Relaxed structures: ZrTi2Pd

In ZrTi2Pd, every Pd atom was replaced by Cu or Ag. Each began in the structure of ZrTi2Pd, and the atoms and the lattice relaxed within its symmetry.

ZrTi2Pd (P4/mmm), relaxed in PBEsol (our DFT code):
{"group": "P4/mmm", "cell": {"a": 3.148, "c": 6.918}, "sites": [["Pd", "1b", 0, 0, 0.5], ["Ti", "2h", 0.5, 0.5, 0.2753], ["Zr", "1a", 0, 0, 0]]}

ZrTi2Pd (P4/mmm), relaxed in LDA (GPAW):
{"group": "P4/mmm", "cell": {"a": 3.118, "c": 6.814}, "sites": [["Pd", "1b", 0, 0, 0.5], ["Ti", "2h", 0.5, 0.5, 0.2739], ["Zr", "1a", 0, 0, 0]]}

ZrTi2Pd (P4/mmm), relaxed in MS-B86bl (VASP):
{"group": "P4/mmm", "cell": {"a": 3.176, "c": 7.04}, "sites": [["Pd", "1b", 0, 0, 0.5], ["Ti", "2h", 0.5, 0.5, 0.2776], ["Zr", "1a", 0, 0, 0]]}

ZrTi2Pd (P4/mmm), relaxed in r2SCAN+rVV10 (our DFT code):
{"group": "P4/mmm", "cell": {"a": 3.162, "c": 7.008}, "sites": [["Pd", "1b", 0, 0, 0.5], ["Ti", "2h", 0.5, 0.5, 0.2771], ["Zr", "1a", 0, 0, 0]]}

ZrTi2Pd (P4/mmm), relaxed in vdW-DF-C09 (SIESTA):
{"group": "P4/mmm", "cell": {"a": 3.148, "c": 6.939}, "sites": [["Pd", "1b", 0, 0, 0.5], ["Ti", "2h", 0.5, 0.5, 0.2747], ["Zr", "1a", 0, 0, 0]]}

ZrTi2Cu (P4/mmm), relaxed in PBEsol (our DFT code):
{"group": "P4/mmm", "cell": {"a": 3.002, "c": 7.389}, "sites": [["Cu", "1b", 0, 0, 0.5], ["Ti", "2h", 0.5, 0.5, 0.2833], ["Zr", "1a", 0, 0, 0]]}

ZrTi2Cu (P4/mmm), relaxed in r2SCAN+rVV10 (our DFT code):
{"group": "P4/mmm", "cell": {"a": 3.026, "c": 7.431}, "sites": [["Cu", "1b", 0, 0, 0.5], ["Ti", "2h", 0.5, 0.5, 0.2853], ["Zr", "1a", 0, 0, 0]]}

ZrTi2Cu (P4/mmm), relaxed in vdW-DF-C09 (SIESTA):
{"group": "P4/mmm", "cell": {"a": 3.009, "c": 7.329}, "sites": [["Cu", "1b", 0, 0, 0.5], ["Ti", "2h", 0.5, 0.5, 0.2839], ["Zr", "1a", 0, 0, 0]]}

ZrTi2Ag (P4/mmm), relaxed in PBEsol (our DFT code):
{"group": "P4/mmm", "cell": {"a": 3.018, "c": 7.916}, "sites": [["Ag", "1b", 0, 0, 0.5], ["Ti", "2h", 0.5, 0.5, 0.261], ["Zr", "1a", 0, 0, 0]]}

ZrTi2Ag (P4/mmm), relaxed in LDA (GPAW):
{"group": "P4/mmm", "cell": {"a": 2.981, "c": 7.821}, "sites": [["Ag", "1b", 0, 0, 0.5], ["Ti", "2h", 0.5, 0.5, 0.2612], ["Zr", "1a", 0, 0, 0]]}

ZrTi2Ag (P4/mmm), relaxed in MS-B86bl (VASP):
{"group": "P4/mmm", "cell": {"a": 3.059, "c": 7.987}, "sites": [["Ag", "1b", 0, 0, 0.5], ["Ti", "2h", 0.5, 0.5, 0.2647], ["Zr", "1a", 0, 0, 0]]}

ZrTi2Ag (P4/mmm), relaxed in r2SCAN+rVV10 (our DFT code):
{"group": "P4/mmm", "cell": {"a": 3.036, "c": 8.002}, "sites": [["Ag", "1b", 0, 0, 0.5], ["Ti", "2h", 0.5, 0.5, 0.2625], ["Zr", "1a", 0, 0, 0]]}

ZrTi2Ag (P4/mmm), relaxed in vdW-DF-C09 (SIESTA):
{"group": "P4/mmm", "cell": {"a": 3.026, "c": 7.867}, "sites": [["Ag", "1b", 0, 0, 0.5], ["Ti", "2h", 0.5, 0.5, 0.2611], ["Zr", "1a", 0, 0, 0]]}
